Relaxed structures: Mo2AsP

In Mo2AsP, one Mo atom in 18 was replaced by Mn or W. All runs used one cell of 36 atoms, in which the atoms and the lattice relaxed.

Mn substituting for Mo in Mo2AsP (P-6m2), 1 in 18, spin-polarized, relaxed in r2SCAN:
{"group": "R3m", "cell": {"a": 9.841, "c": 19.615}, "sites": [["As", "9b", 0.2183, 0.1091, 0.7777], ["As", "9b", 0.2207, 0.1103, 0.4441], ["As", "9b", 0.2215, 0.4431, 0.7779], ["Mn", "3a", 0, 0, 0.8686], ["Mo", "3a", 0, 0, 0.0243], ["Mo", "3a", 0, 0, 0.1976], ["Mo", "3a", 0, 0, 0.3567], ["Mo", "3a", 0, 0, 0.5317], ["Mo", "3a", 0, 0, 0.6903], ["Mo", "18c", 0.0006, 0.3327, 0.3574], ["Mo", "18c", 0.001, 0.3335, 0.198], ["P", "9b", 0.2216, 0.1108, 0.945], ["P", "9b", 0.2218, 0.4436, 0.9437], ["P", "9b", 0.222, 0.4441, 0.2778]]}

Mn substituting for Mo in Mo2AsP (P-6m2), 1 in 18, spin-polarized, relaxed in PBEsol:
{"group": "R3m", "cell": {"a": 9.719, "c": 19.579}, "sites": [["As", "9b", 0.2139, 0.1069, 0.7793], ["As", "9b", 0.2217, 0.1108, 0.4438], ["As", "9b", 0.2217, 0.4435, 0.7779], ["Mn", "3a", 0, 0, 0.8692], ["Mo", "3a", 0, 0, 0.0247], ["Mo", "3a", 0, 0, 0.198], ["Mo", "3a", 0, 0, 0.3567], ["Mo", "3a", 0, 0, 0.5312], ["Mo", "3a", 0, 0, 0.6894], ["Mo", "18c", 0.0006, 0.3335, 0.198], ["Mo", "18c", 0.0013, 0.3345, 0.3573], ["P", "9b", 0.2177, 0.1088, 0.9438], ["P", "9b", 0.2216, 0.4432, 0.9442], ["P", "9b", 0.2221, 0.4442, 0.2774]]}

W substituting for Mo in Mo2AsP (P-6m2), 1 in 18, relaxed in r2SCAN:
{"group": "R3m", "cell": {"a": 9.848, "c": 19.605}, "sites": [["As", "9b", 0.222, 0.111, 0.1111], ["As", "9b", 0.2221, 0.4442, 0.1112], ["As", "9b", 0.2222, 0.4444, 0.4444], ["Mo", "3a", 0, 0, 0.0243], ["Mo", "3a", 0, 0, 0.1982], ["Mo", "3a", 0, 0, 0.3576], ["Mo", "3a", 0, 0, 0.5313], ["Mo", "3a", 0, 0, 0.6904], ["Mo", "18c", 0, 0.3332, 0.0241], ["Mo", "18c", 0.0001, 0.3338, 0.5314], ["P", "9b", 0.222, 0.111, 0.2779], ["P", "9b", 0.2221, 0.4443, 0.2777], ["P", "9b", 0.2222, 0.4443, 0.611], ["W", "3a", 0, 0, 0.8649]]}

W substituting for Mo in Mo2AsP (P-6m2), 1 in 18, relaxed in PBEsol:
{"group": "R3m", "cell": {"a": 9.754, "c": 19.579}, "sites": [["As", "9b", 0.2221, 0.111, 0.1111], ["As", "9b", 0.2221, 0.4442, 0.1112], ["As", "9b", 0.2221, 0.4442, 0.4443], ["Mo", "3a", 0, 0, 0.0242], ["Mo", "3a", 0, 0, 0.1983], ["Mo", "3a", 0, 0, 0.3574], ["Mo", "3a", 0, 0, 0.5315], ["Mo", "3a", 0, 0, 0.6903], ["Mo", "18c", 0, 0.3335, 0.6906], ["Mo", "18c", 0.0001, 0.3338, 0.5316], ["P", "9b", 0.222, 0.111, 0.2779], ["P", "9b", 0.2221, 0.4441, 0.6111], ["P", "9b", 0.2221, 0.4443, 0.2777], ["W", "3a", 0, 0, 0.865]]}
